Relaxed structures: Y2ScInN4

Films of Y2ScInN4 with (100) faces were cut to different thicknesses. Each has the bulk's composition, and bare surfaces. The in-plane lattice was held at the bulk's, and all atoms relaxed.

The (100) surface of Y2ScInN4 (I-4m2), 4.8 Å film, relaxed in PBE:
16
Lattice="9.4667 0 0 0 4.7924 0 0 0 15.3962" pbc="T T F"
N 9.333 0 6.304
Y 2.474 0 6.392
Y 9.38 2.396 6.395
N 2.376 2.396 6.567
N 4.823 0 6.692
Sc 7.058 0 6.729
N 7.081 2.396 6.737
In 4.808 2.396 6.791
In 0.075 0 8.606
N 2.347 0 8.66
N 0.09 2.396 8.704
Sc 2.325 2.396 8.667
N 7.109 0 8.829
Y 4.646 0 9.001
Y 7.207 2.396 9.005
N 4.6 2.396 9.092

The (100) surface of Y2ScInN4 (I-4m2), 7.2 Å film, relaxed in PBE:
24
Lattice="9.4667 0 0 0 4.7924 0 0 0 17.7924" pbc="T T F"
Y 2.419 0 6.517
N 4.826 0 6.524
N 9.359 0 6.513
Y 9.434 2.396 6.55
Sc 7.105 0 6.642
N 2.341 2.396 6.638
In 4.778 2.396 6.568
N 7.096 2.396 6.564
In 0.033 0 8.896
N 2.393 0 8.896
Y 4.714 0 8.896
N 7.055 0 8.896
N 0.054 2.396 8.896
Sc 2.389 2.396 8.896
N 4.643 2.396 8.896
Y 7.07 2.396 8.896
Sc 7.105 0 11.15
N 2.341 2.396 11.155
In 4.778 2.396 11.224
N 7.096 2.396 11.228
Y 9.434 2.396 11.242
Y 2.419 0 11.275
N 4.826 0 11.269
N 9.359 0 11.279

The (100) surface of Y2ScInN4 (I-4m2), 9.6 Å film, relaxed in PBE:
32
Lattice="9.4667 0 0 0 4.7924 0 0 0 20.1886" pbc="T T F"
N 9.372 0 6.431
Y 2.442 0 6.476
Y 9.4 2.396 6.492
N 4.83 0 6.556
N 2.377 2.396 6.646
In 4.8 2.396 6.624
N 7.086 2.396 6.617
Sc 7.064 0 6.676
In 0.012 0 8.779
N 2.393 0 8.805
N 7.055 0 8.845
N 0.067 2.396 8.819
Sc 2.388 2.396 8.794
Y 4.729 0 8.963
N 4.638 2.396 9.005
Y 7.08 2.396 8.96
Y 2.346 0 11.228
N 9.372 0 11.183
Y 9.462 2.396 11.226
N 2.321 2.396 11.344
N 4.8 0 11.37
Sc 7.121 0 11.394
In 4.745 2.396 11.409
N 7.126 2.396 11.384
N 7.11 0 13.543
Sc 2.331 2.396 13.513
In 0.067 0 13.565
N 2.352 0 13.572
N 0.097 2.396 13.633
Y 4.667 0 13.696
Y 7.176 2.396 13.712
N 4.639 2.396 13.757

The (100) surface of Y2ScInN4 (I-4m2), 12.0 Å film, relaxed in PBE:
40
Lattice="9.4667 0 0 0 4.7924 0 0 0 22.5848" pbc="T T F"
Y 2.436 0 6.494
N 4.834 0 6.541
N 9.363 0 6.457
Y 9.418 2.396 6.508
N 2.361 2.396 6.65
In 4.791 2.396 6.605
N 7.09 2.396 6.598
Sc 7.083 0 6.662
In 0.024 0 8.812
N 2.381 0 8.845
N 0.068 2.396 8.845
Sc 2.368 2.396 8.845
Y 4.718 0 8.935
N 7.074 0 8.888
Y 7.096 2.396 8.938
N 4.636 2.396 8.954
Y 2.339 0 11.292
N 4.824 0 11.292
Sc 7.134 0 11.292
N 9.374 0 11.292
Y 0.017 2.396 11.292
N 2.327 2.396 11.292
In 4.705 2.396 11.292
N 7.133 2.396 11.292
Y 4.718 0 13.649
N 4.636 2.396 13.631
Y 7.096 2.396 13.647
N 2.381 0 13.74
N 7.074 0 13.697
N 0.068 2.396 13.74
Sc 2.368 2.396 13.74
In 0.024 0 13.773
Sc 7.083 0 15.922
N 2.361 2.396 15.935
N 4.834 0 16.044
In 4.791 2.396 15.98
N 7.09 2.396 15.987
Y 2.436 0 16.09
N 9.363 0 16.128
Y 9.418 2.396 16.076
